Relaxed structures: LiCd

The amount of Hg in LiCd was varied, by putting it in place of one Cd atom in cells of 64, 32 and 16 atoms. In each cell the atoms and the lattice relaxed.

LiCd (Fd-3m), relaxed in PW91 (ABINIT):
{"group": "Fd-3m", "origin": 2, "cell": {"a": 6.729}, "sites": [["Cd", "8b", 0.125, 0.125, 0.625], ["Li", "8a", 0.125, 0.125, 0.125]]}

LiCd (Fd-3m), relaxed in LAK (VASP):
{"group": "Fd-3m", "origin": 2, "cell": {"a": 6.851}, "sites": [["Cd", "8b", 0.125, 0.125, 0.625], ["Li", "8a", 0.125, 0.125, 0.125]]}

LiCd (Fd-3m), relaxed in PBE (CP2K):
{"group": "Fd-3m", "origin": 2, "cell": {"a": 6.769}, "sites": [["Cd", "8b", 0.125, 0.125, 0.625], ["Li", "8a", 0.125, 0.125, 0.125]]}

Hg substituting for Cd in LiCd (Fd-3m), 3.12% Hg, relaxed in PBEsol (GPAW):
{"group": "I-43m", "cell": {"a": 13.182}, "sites": [["Cd", "6b", 0, 0, 0.5], ["Cd", "8c", 0.126, 0.126, 0.126], ["Cd", "24g", 0.0004, 0.2501, 0.7499], ["Cd", "24g", 0.1248, 0.375, 0.375], ["Hg", "2a", 0, 0, 0], ["Li", "8c", 0.1236, 0.1236, 0.8764], ["Li", "8c", 0.2492, 0.2492, 0.7508], ["Li", "12d", 0, 0.25, 0.5], ["Li", "12e", 0, 0, 0.2499], ["Li", "24g", 0.1249, 0.1249, 0.3747]]}

Hg substituting for Cd in LiCd (Fd-3m), 3.12% Hg, relaxed in PBE (CP2K):
{"group": "I-43m", "cell": {"a": 13.524}, "sites": [["Cd", "6b", 0, 0, 0.5], ["Cd", "8c", 0.126, 0.126, 0.126], ["Cd", "24g", 0.0006, 0.25, 0.75], ["Cd", "24g", 0.1246, 0.375, 0.375], ["Hg", "2a", 0, 0, 0], ["Li", "8c", 0.1226, 0.1226, 0.8774], ["Li", "8c", 0.2488, 0.2488, 0.7512], ["Li", "12d", 0, 0.25, 0.5], ["Li", "12e", 0, 0, 0.2502], ["Li", "24g", 0.125, 0.125, 0.3747]]}

Hg substituting for Cd in LiCd (Fd-3m), 6.25% Hg, relaxed in PBEsol (GPAW):
{"group": "F-43m", "cell": {"a": 13.183}, "sites": [["Cd", "4b", 0, 0, 0.5], ["Cd", "16e", 0.1248, 0.1248, 0.6248], ["Cd", "16e", 0.1258, 0.1258, 0.1258], ["Cd", "24g", 0.0006, 0.25, 0.75], ["Hg", "4a", 0, 0, 0], ["Li", "4c", 0.25, 0.25, 0.25], ["Li", "4d", 0.25, 0.25, 0.75], ["Li", "16e", 0.1237, 0.1237, 0.8763], ["Li", "16e", 0.125, 0.125, 0.375], ["Li", "24f", 0, 0, 0.2499]]}

Hg substituting for Cd in LiCd (Fd-3m), 6.25% Hg, relaxed in PBE (CP2K):
{"group": "F-43m", "cell": {"a": 13.523}, "sites": [["Cd", "4b", 0, 0, 0.5], ["Cd", "16e", 0.1248, 0.1248, 0.6248], ["Cd", "16e", 0.1257, 0.1257, 0.1257], ["Cd", "24g", 0.0007, 0.25, 0.75], ["Hg", "4a", 0, 0, 0], ["Li", "4c", 0.25, 0.25, 0.25], ["Li", "4d", 0.25, 0.25, 0.75], ["Li", "16e", 0.1229, 0.1229, 0.8771], ["Li", "16e", 0.1251, 0.1251, 0.3749], ["Li", "24f", 0, 0, 0.2501]]}

Hg substituting for Cd in LiCd (Fd-3m), 12.5% Hg, relaxed in PBEsol (GPAW):
{"group": "P-43m", "cell": {"a": 6.595}, "sites": [["Cd", "3d", 0, 0, 0.5], ["Cd", "4e", 0.2484, 0.2484, 0.7516], ["Hg", "1b", 0.5, 0.5, 0.5], ["Li", "1a", 0, 0, 0], ["Li", "3c", 0, 0.5, 0.5], ["Li", "4e", 0.2525, 0.2525, 0.2525]]}

Hg substituting for Cd in LiCd (Fd-3m), 12.5% Hg, relaxed in PW91 (ABINIT):
{"group": "P-43m", "cell": {"a": 6.721}, "sites": [["Cd", "3d", 0, 0, 0.5], ["Cd", "4e", 0.2486, 0.2486, 0.7514], ["Hg", "1b", 0.5, 0.5, 0.5], ["Li", "1a", 0, 0, 0], ["Li", "3c", 0, 0.5, 0.5], ["Li", "4e", 0.2534, 0.2534, 0.2534]]}

Hg substituting for Cd in LiCd (Fd-3m), 12.5% Hg, relaxed in LAK (VASP):
{"group": "P-43m", "cell": {"a": 6.868}, "sites": [["Cd", "3d", 0, 0, 0.5], ["Cd", "4e", 0.2487, 0.2487, 0.7513], ["Hg", "1b", 0.5, 0.5, 0.5], ["Li", "1a", 0, 0, 0], ["Li", "3c", 0, 0.5, 0.5], ["Li", "4e", 0.2562, 0.2562, 0.2562]]}

Hg substituting for Cd in LiCd (Fd-3m), 12.5% Hg, relaxed in PBE (CP2K):
{"group": "P-43m", "cell": {"a": 6.763}, "sites": [["Cd", "3d", 0, 0, 0.5], ["Cd", "4e", 0.2487, 0.2487, 0.7513], ["Hg", "1b", 0.5, 0.5, 0.5], ["Li", "1a", 0, 0, 0], ["Li", "3c", 0, 0.5, 0.5], ["Li", "4e", 0.2538, 0.2538, 0.2538]]}
